CaAgBiO4 (I-4)

This crystal was derived from CaAgAsO4 (I-4) by replacing As by Bi.

PBEsol: plane-wave DFT (our DFT code), gave the structure
B1WC: hybrid DFT (VASP), relaxed for itself
MACE-MPA-0: machine-learned potential, relaxed for itself
AM05: plane-wave DFT (VASP), at the PBEsol geometry

Computing times, on virtual CPUs of a shared AMD EPYC server
Method | k-points | One run
PBEsol (our DFT code) | 6×6×6 | 30 s on 1 CPU
AM05 (VASP) | 6×6×6 | not given
B1WC (VASP) | 3×3×3 | not given
RPA@r2SCAN (VASP) | n/a | not given
MACE-MPA-0 | n/a | under 1 s on 1 CPU
One run is the wall time to compute the 7-atom cell from scratch, at fixed geometry with those k-points, plus any analysis of its bands, orbitals and charges, which differs between methods. Semilocal runs correct the energies, forces and stresses of B1WC (VASP) for a coarse k-mesh, and a single run's time leaves them out. The RPA's time for a cell covers about twenty starts of its program, on the primitive cell and several k-meshes, which count as one run.

The cell's proportions changed by 36% as it relaxed. Spin-orbit coupling is left out of the properties listed below, though the crystal holds Bi. B1WC is a global hybrid on the Wu-Cohen GGA, made for ferroelectric oxides.

The crystal is tetragonal, I-4 (No. 82), with a = 5.227 Å, c = 10.162 Å. Its sites are O 8g (0.293, 0.216, 0.1248); Ca 2b (0, 0, 1/2); Bi 2d (1/2, 0, 1/4); Ag 2a (0, 0, 0). Ca has 4 O at 2.23 Å; Ag has 4 O at 2.29 Å; Bi has 4 O at 2.02 Å.

Property | PBEsol | B1WC | MACE-MPA-0 | AM05
Band gap (eV) | 0.35 | 1.73 | n/a | 0.40
Formation energy (eV/atom) | −1.102 | n/a | −1.275 | n/a
Volume per atom (Å³) | 19.83 | 20.25 | 21.66 | n/a
Harmonic-mean electron mass (m_e) | 0.418 | n/a | n/a | 0.453
Highest TO phonon at Γ (cm⁻¹) | 590 | n/a | 541 | n/a

In PBEsol the gap is nearly direct; the valence edge is mainly Ag d and O p. Local-orbital vdW-DF-cx in the program SIESTA has no result, as it relaxes the crystal to another structure. r2SCAN in our DFT code has no result, as its relaxation didn't settle in 14 steps.

At 0 K, PBEsol finds almost no stiffness against one strain. The RPA's numerical error is about 5 meV per atom in a crystal with a clear gap and 15 in one without, or at times three times that, so it doesn't resolve smaller differences. In RPA@r2SCAN (VASP), at the PBEsol geometry and so with some strain energy, this crystal's formation energy from the elements is −1.175 eV/atom.